Relaxed structures: VCl2

Shear strain was applied to VCl2 between [010] and [001]. The strain is the decrease of the right angle between them, in hundredths of a radian. Only the atoms relaxed in the strained cells.

VCl2 (C2/m), spin-polarized, relaxed in r2SCAN+D3(BJ) (our DFT code):
{"group": "C2/m", "cell": {"a": 6.043, "b": 3.607, "c": 5.811, "beta": 91.11}, "sites": [["Cl", "4i", 0.1662, 0.5, 0.2393], ["V", "2a", 0, 0, 0]]}

VCl2 (C2/m), spin-polarized, relaxed in r2SCAN+D3(BJ)-ATM (our DFT code):
{"group": "C2/m", "cell": {"a": 6.056, "b": 3.611, "c": 5.855, "beta": 91.07}, "sites": [["Cl", "4i", 0.1662, 0.5, 0.2374], ["V", "2a", 0, 0, 0]]}

VCl2 (C2/m), spin-polarized, relaxed in HSE06+D3(BJ) (our DFT code):
{"group": "C2/m", "cell": {"a": 6.052, "b": 3.595, "c": 5.684, "beta": 90.98}, "sites": [["Cl", "4i", 0.1664, 0.5, 0.243], ["V", "2a", 0, 0, 0]]}

VCl2 (C2/m), spin-polarized, relaxed in LDA (CP2K):
{"group": "C2/m", "cell": {"a": 5.582, "b": 3.491, "c": 5.686, "beta": 92.59}, "sites": [["Cl", "4i", 0.1656, 0.5, 0.2481], ["V", "2a", 0, 0, 0]]}

VCl2 (C2/m), +1.5% shear strain between [010] and [001], spin-polarized, relaxed in r2SCAN+D3(BJ) (our DFT code):
{"group": "P-1", "cell": {"a": 3.518, "b": 3.519, "c": 5.812, "alpha": 88.6, "beta": 89.48, "gamma": 61.67}, "sites": [["Cl", "2i", 0.3391, 0.3286, 0.2393], ["V", "1a", 0, 0, 0]]}

VCl2 (C2/m), +1.5% shear strain between [010] and [001], spin-polarized, relaxed in rVV10 (our DFT code):
{"group": "P-1", "cell": {"a": 3.51, "b": 3.512, "c": 5.779, "alpha": 88.08, "beta": 88.97, "gamma": 62.54}, "sites": [["Cl", "2i", 0.3389, 0.3286, 0.2442], ["V", "1a", 0, 0, 0]]}

VCl2 (C2/m), +1.5% shear strain between [010] and [001], spin-polarized, relaxed in r2SCAN+D3(BJ)-ATM (our DFT code):
{"group": "P-1", "cell": {"a": 3.525, "b": 3.526, "c": 5.855, "alpha": 88.63, "beta": 89.51, "gamma": 61.63}, "sites": [["Cl", "2i", 0.3391, 0.3285, 0.2374], ["V", "1a", 0, 0, 0]]}

VCl2 (C2/m), +1.5% shear strain between [010] and [001], spin-polarized, relaxed in HSE06+D3(BJ) (our DFT code):
{"group": "P-1", "cell": {"a": 3.519, "b": 3.52, "c": 5.685, "alpha": 88.72, "beta": 89.6, "gamma": 61.43}, "sites": [["Cl", "2i", 0.3388, 0.3286, 0.243], ["V", "1a", 0, 0, 0]]}

VCl2 (C2/m), +3% shear strain between [010] and [001], spin-polarized, relaxed in r2SCAN+D3(BJ) (our DFT code):
{"group": "P-1", "cell": {"a": 3.518, "b": 3.52, "c": 5.812, "alpha": 88.16, "beta": 89.92, "gamma": 61.68}, "sites": [["Cl", "2i", 0.3444, 0.3234, 0.2392], ["V", "1a", 0, 0, 0]]}

VCl2 (C2/m), +3% shear strain between [010] and [001], spin-polarized, relaxed in rVV10 (our DFT code):
{"group": "P-1", "cell": {"a": 3.51, "b": 3.512, "c": 5.779, "alpha": 87.64, "beta": 89.42, "gamma": 62.55}, "sites": [["Cl", "2i", 0.3441, 0.3235, 0.2442], ["V", "1a", 0, 0, 0]]}

VCl2 (C2/m), +3% shear strain between [010] and [001], spin-polarized, relaxed in r2SCAN+D3(BJ)-ATM (our DFT code):
{"group": "P-1", "cell": {"a": 3.524, "b": 3.526, "c": 5.855, "alpha": 88.19, "beta": 89.95, "gamma": 61.63}, "sites": [["Cl", "2i", 0.3444, 0.3233, 0.2374], ["V", "1a", 0, 0, 0]]}

VCl2 (C2/m), +3% shear strain between [010] and [001], spin-polarized, relaxed in HSE06+D3(BJ) (our DFT code):
{"group": "P-1", "cell": {"a": 3.519, "b": 3.521, "c": 5.685, "alpha": 91.72, "beta": 90.03, "gamma": 118.56}, "sites": [["Cl", "2i", 0.344, 0.6765, 0.2429], ["V", "1a", 0, 0, 0]]}

VCl2 (C2/m), +4.5% shear strain between [010] and [001], spin-polarized, relaxed in r2SCAN+D3(BJ) (our DFT code):
{"group": "P-1", "cell": {"a": 3.517, "b": 3.521, "c": 5.813, "alpha": 92.28, "beta": 90.36, "gamma": 118.31}, "sites": [["Cl", "2i", 0.3497, 0.6818, 0.2392], ["V", "1a", 0, 0, 0]]}

VCl2 (C2/m), +4.5% shear strain between [010] and [001], spin-polarized, relaxed in rVV10 (our DFT code):
{"group": "P-1", "cell": {"a": 3.509, "b": 3.513, "c": 5.78, "alpha": 87.19, "beta": 89.87, "gamma": 62.55}, "sites": [["Cl", "2i", 0.3494, 0.3185, 0.2441], ["V", "1a", 0, 0, 0]]}

VCl2 (C2/m), +4.5% shear strain between [010] and [001], spin-polarized, relaxed in r2SCAN+D3(BJ)-ATM (our DFT code):
{"group": "P-1", "cell": {"a": 3.524, "b": 3.527, "c": 5.856, "alpha": 92.25, "beta": 90.39, "gamma": 118.36}, "sites": [["Cl", "2i", 0.3498, 0.682, 0.2373], ["V", "1a", 0, 0, 0]]}

VCl2 (C2/m), +4.5% shear strain between [010] and [001], spin-polarized, relaxed in HSE06+D3(BJ) (our DFT code):
{"group": "P-1", "cell": {"a": 3.518, "b": 3.522, "c": 5.686, "alpha": 92.16, "beta": 90.47, "gamma": 118.55}, "sites": [["Cl", "2i", 0.3493, 0.6815, 0.2429], ["V", "1a", 0, 0, 0]]}

VCl2 (C2/m), +4.5% shear strain between [010] and [001], spin-polarized, relaxed in LDA (CP2K):
{"group": "P-1", "cell": {"a": 3.289, "b": 3.295, "c": 5.688, "alpha": 86.44, "beta": 89.17, "gamma": 64.06}, "sites": [["Cl", "2i", 0.3508, 0.3184, 0.248], ["V", "1a", 0, 0, 0]]}
